Gd6Ir6As17 (I-43m)

The starting structure is that of La6Ni6P17 (I-43m), with La replaced by Gd, P replaced by As, and Ni replaced by Ir.

VASP relaxed the atoms and the lattice in PBE+U, with PBE PAW potentials (As, Gd, Ir), a 520 eV cutoff, Gaussian smearing of 0.1 eV, U = 6 eV on Gd f and 4×4×4 k-points along the computed cell's own vectors. The spins are collinear and spin–orbit coupling is left out, so no moment has an orbital part. An atom's moment is the part within a sphere round it, so the atoms' moments needn't add up to the cell's. In a test, a search of spin orders like the one below ended with antiparallel spins for three in four known antiferromagnets, and with parallel ones for seven in eight ferromagnets.

Computing times, on virtual CPUs of a shared server
Method | k-points | Work | Runs | Total CPU time
PBE+U (VASP) | 4×4×4 | 1 cell of 29 atoms, relaxed | 6 | 33 h
A total includes any relaxation, mostly from another method's geometry, and further runs for band edges, spin states, other properties or references, whose cells and meshes can differ.

The PBE+U formation energy is against the pure elements, each relaxed by the same method, and has no fitted corrections. In a test on known compounds, such values lay typically 0.05 eV per atom from measured enthalpies, and over 0.18 in one case of ten. It doesn't show whether the crystal is stable against other compounds.

Net spin moment of the 29-atom cell: PBE+U gives 0.00 μB
Formation energy: PBE+U gives −0.587 eV/atom
Volume: PBE+U gives 21.01 Å³ per atom

In PBE+U the state given has antiparallel spins that cancel, and no gap or one of under 0.1 eV. Its spins started with sizes of 7 μB on Gd. The crystal was first relaxed from a start with parallel spins, and two other patterns of signs were then tried at that geometry. The lower lay 3 meV per atom of Gd below the first state, so it was relaxed in its turn and is the one given. The first had parallel spins, with a net moment of 42.32 μB for this cell. So small a difference leaves the true order open. The relaxation kept the symmetry of the atoms and their starting spins. Any distortions of under 0.02 Å were then averaged out.

The crystal is cubic (I-43m). Its 29-atom cell in fractional coordinates:
a, b, c = 9.25, 9.25, 9.25 Å; α, β, γ = 109.47°, 109.47°, 109.47°
As 0 0 0
As 0.618 0.618 0.618
As 0 0.382 0
As 0.382 0 0
As 0 0 0.382
As 0.3627 0.3627 0.5797
As 0 0.217 0.6373
As 0.217 0 0.6373
As 0.783 0.4203 0.783
As 0.4203 0.783 0.783
As 0.5797 0.3627 0.3627
As 0 0.6373 0.217
As 0.783 0.783 0.4203
As 0.6373 0.217 0
As 0.217 0.6373 0
As 0.3627 0.5797 0.3627
As 0.6373 0 0.217
Gd 0.7006 0 0.7006
Gd 0.2994 0.2994 0
Gd 0.7006 0.7006 0
Gd 0 0.2994 0.2994
Gd 0 0.7006 0.7006
Gd 0.2994 0 0.2994
Ir 0.75 0.5 0.25
Ir 0.25 0.75 0.5
Ir 0.75 0.25 0.5
Ir 0.5 0.25 0.75
Ir 0.5 0.75 0.25
Ir 0.25 0.5 0.75

Spin moments in μB, in the same order of atoms:
PBE+U: 0.00 0.00 −0.01 0.00 0.00 0.00 −0.01 0.00 0.01 0.00 0.00 0.01 0.00 −0.01 0.01 −0.01 0.00 6.90 6.90 −6.90 6.90 −6.90 −6.90 0.00 0.00 0.00 0.00 0.00 0.00